Relaxed structures: ZrHfN2

Films of ZrHfN2 with (110) faces were cut to different thicknesses. Each has the bulk's composition, and bare surfaces. Indices refer to the conventional cell of the ordered crystal (P4/mmm). On the cubic axes of the simpler crystal in which Hf and Zr aren't told apart, (110) is of the type {100}. The in-plane lattice was held at the bulk's, and all atoms relaxed.

The (110) surface of ZrHfN2 (P4/mmm), 4.5 Å film, relaxed in PBEsol (VASP):
8
Lattice="4.5274 0 0 0 4.5199 0 0 0 15.2609" pbc="T T F"
N 0 0 6.457
N 2.264 2.26 6.53
Hf 2.264 0 6.575
Zr 0 2.26 6.57
Zr 0 0 8.691
N 2.264 0 8.731
Hf 2.264 2.26 8.686
N 0 2.26 8.804

The (110) surface of ZrHfN2 (P4/mmm), 6.8 Å film, relaxed in PBEsol (VASP):
12
Lattice="4.5274 0 0 0 4.5199 0 0 0 17.5217" pbc="T T F"
N 0 0 6.385
N 2.264 2.26 6.43
Hf 2.264 0 6.642
Zr 0 2.26 6.62
Zr 0 0 8.761
N 2.264 0 8.761
N 0 2.26 8.761
Hf 2.264 2.26 8.761
Hf 2.264 0 10.88
Zr 0 2.26 10.902
N 0 0 11.137
N 2.264 2.26 11.092

The (110) surface of ZrHfN2 (P4/mmm), 9.0 Å film, relaxed in PBEsol (VASP):
16
Lattice="4.5274 0 0 0 4.5199 0 0 0 19.7826" pbc="T T F"
N 0 0 6.42
N 2.264 2.26 6.48
Hf 2.264 0 6.622
Zr 0 2.26 6.59
N 2.264 0 8.739
N 0 2.26 8.738
Zr 0 0 8.766
Hf 2.264 2.26 8.789
N 0 0 11.045
Hf 2.264 0 10.993
Zr 0 2.26 11.017
N 2.264 2.26 11.043
Zr 0 0 13.192
Hf 2.264 2.26 13.161
N 2.264 0 13.302
N 0 2.26 13.363
